Crystal record: RuNi3CuAl5 (P4mm)

RuNi3CuAl5 was modelled from IrNi3CuAl5 (P4mm; itself made from NiAl by substitution) by replacing Ir by Ru.

How was it computed?
We optimised the atoms and lattice with plane-wave r2SCAN in VASP, keeping the symmetry. For comparison we relaxed it with the machine-learned potential SevenNet-0.

Computing times, on virtual CPUs of a shared Intel Xeon server
Method | k-points | One run
r2SCAN (VASP) | 12×12×3 | not given
r2SCAN (GPAW) | 12×12×3 | 3.2 min on 8 CPUs
revTPSS (VASP) | 12×12×3 | not given
SevenNet-0 | n/a | under 1 s on 1 CPU
One run is the wall time to compute the 10-atom cell from scratch, at fixed geometry with those k-points, plus any analysis of its bands, orbitals and charges, which differs between methods.

The properties listed below are for a state with no moment on Ni. The density of states is a broadened average over interpolated bands, and can be 20% or more from the value at the Fermi level itself.

Where are the atoms?
Tetragonal, P4mm (No. 99), with a = 2.947 Å, c = 14.179 Å
Al 1b (1/2, 1/2, 0.1040), 1b (1/2, 1/2, 0.3053), 1b (1/2, 1/2, 0.5026), 1b (1/2, 1/2, 0.6969), 1b (1/2, 1/2, 0.8911)
Ni 1a (0, 0, 0.4070), 1a (0, 0, 0.5982), 1a (0, 0, 0.7941)
Cu 1a (0, 0, 0.9972)
Ru 1a (0, 0, 0.2036)

What does the calculation predict?
Formation energy (eV/atom): r2SCAN gives −0.631, SevenNet-0 gives −0.618
Volume per atom (Å³): r2SCAN gives 12.32, SevenNet-0 gives 12.71
Bulk modulus (GPa): SevenNet-0 gives 150
Density of states at E_F (states/eV per atom): r2SCAN gives 0.31

It has no band gap in r2SCAN.

What is known of its stability?
At 0 K, SevenNet-0 finds it unstable, with imaginary vibration in a supercell of 40 atoms (down to 32i cm⁻¹).